Relaxed structures: NaSnN

In NaSnN, every N atom was replaced by P or As. Each began in the structure of NaSnN, and the atoms and the lattice relaxed within its symmetry.

NaSnN (P63mc), relaxed in PBEsol+D3(BJ) (SIESTA):
{"group": "P6_3mc", "cell": {"a": 3.313, "c": 10.644}, "sites": [["N", "2b", "1/3", "2/3", 0.645], ["Na", "2b", "1/3", "2/3", 0.0009], ["Sn", "2a", 0, 0, 0.2493]]}

NaSnP (P63mc), relaxed in PBEsol+D3(BJ) (SIESTA):
{"group": "P6_3mc", "cell": {"a": 3.852, "c": 11.244}, "sites": [["Na", "2b", "1/3", "2/3", 0.982], ["P", "2b", "1/3", "2/3", 0.6468], ["Sn", "2a", 0, 0, 0.2664]]}

NaSnAs (P63mc), relaxed in PBEsol+D3(BJ) (SIESTA):
{"group": "P6_3mc", "cell": {"a": 3.991, "c": 11.2}, "sites": [["As", "2b", "1/3", "2/3", 0.6457], ["Na", "2b", "1/3", "2/3", 0.9784], ["Sn", "2a", 0, 0, 0.2711]]}
